Relaxed structures: ScTaO4

In ScTaO4, every Sc atom was replaced by Y, La or Lu. Each began in the structure of ScTaO4, and the atoms and the lattice relaxed within its symmetry.

LaTaO4 (Pmn21), relaxed in PBEsol:
{"group": "Pmn2_1", "cell": {"a": 4.022, "b": 6.785, "c": 10.559}, "sites": [["La", "2a", 0, 0.7485, 0.6461], ["O", "2a", 0, 0.0212, 0.7704], ["O", "2a", 0, 0.2507, 0.0517], ["O", "2a", 0, 0.4734, 0.7684], ["O", "2a", 0, 0.7514, 0.3981], ["Ta", "2a", 0, 0.2484, 0.8652]]}

LuTaO4 (Pmn21), held on the lattice of ScTaO4, relaxed in PBEsol:
{"group": "Pmn2_1", "cell": {"a": 3.913, "b": 6.32, "c": 9.384}, "sites": [["Lu", "2a", 0, 0.6892, 0.6415], ["O", "2a", 0, 0.2841, 0.0647], ["O", "2a", 0, 0.3812, 0.7202], ["O", "2a", 0, 0.7996, 0.4061], ["O", "2a", 0, 0.9117, 0.8025], ["Ta", "2a", 0, 0.1876, 0.865]]}
